Trigonal Ta4TiC2N3 from first principles

This crystal was modelled from Ta4WC2N3 (P3m1; itself made from TaN by substitution) by replacing W by Ti.

How was it computed?
r2SCAN: meta-GGA DFT, gave the structure
HSE06: hybrid DFT, relaxed for itself
PBEsol: plane-wave DFT, relaxed for itself

Computing times, on virtual CPUs of a shared AMD EPYC server
Method | k-points | One run
r2SCAN | 12×12×2 | 1.9 min on 1 CPU
PBEsol | 12×12×2 | 54 s on 1 CPU
HSE06 | 11×11×2 | 2.9 min on 6 CPUs
PBEsol+DMFT (w2dynamics) | 16×16×4 | not given
One run is the wall time to compute the 10-atom cell from scratch, at fixed geometry with those k-points, plus any analysis of its bands, orbitals and charges, which differs between methods. DMFT's k-points and times are for primitive cells, which can have fewer atoms, and one run covers its bands and all the iterations of its loop.

r2SCAN tends to overstate a metal's moments. The formation energy's elemental references include diamond-cubic C. HSE06 tends to make a metal's bands too wide and its moments too large, so a GGA is often nearer to measurement. The spins were started parallel, and another order may lie lower.

What does the calculation predict?
Property | Method and value
Formation energy (eV/atom) | r2SCAN gives −0.970, HSE06 gives −0.917, PBEsol gives −0.947
Spin moment per atom (μB) | r2SCAN gives 0.07, HSE06 gives 0.04, PBEsol gives 0.06
Volume per atom (Å³) | r2SCAN gives 10.88, HSE06 gives 10.78, PBEsol gives 10.71
Bulk modulus (GPa) | PBEsol gives 317

It has no band gap in r2SCAN. It has none in HSE06 either. Dynamical mean-field theory (PBEsol+DMFT in w2dynamics; U = 4.6 eV and J = 0.57 eV on Ti d; a static U of 6 eV on N p) describes the paramagnet at 600 K. Such results depend on U and J, and some true Mott insulators stay metals. The paramagnet is a Fermi liquid. It has a mass enhancement of 1.1 and no large unscreened d moment.

What is known of its stability?
At 0 K, PBEsol finds no imaginary vibration at the zone centre.

Where are the atoms?
data_Ta4TiC2N3
_symmetry_space_group_name_H-M 'P3m1'
_symmetry_Int_Tables_number 156
_cell_length_a 2.976
_cell_length_b 2.976
_cell_length_c 14.189
_cell_angle_alpha 90
_cell_angle_beta 90
_cell_angle_gamma 120
loop_
_atom_site_label
_atom_site_fract_x
_atom_site_fract_y
_atom_site_fract_z
C1 0 0 0.1997
C2 0 0 0.6028
N1 0 0 0.9959
N2 0 0 0.4019
N3 0 0 0.8004
Ta1 0.3333 0.6667 0.1002
Ta2 0.3333 0.6667 0.2998
Ta3 0.3333 0.6667 0.5048
Ta4 0.3333 0.6667 0.8961
Ti1 0.3333 0.6667 0.6984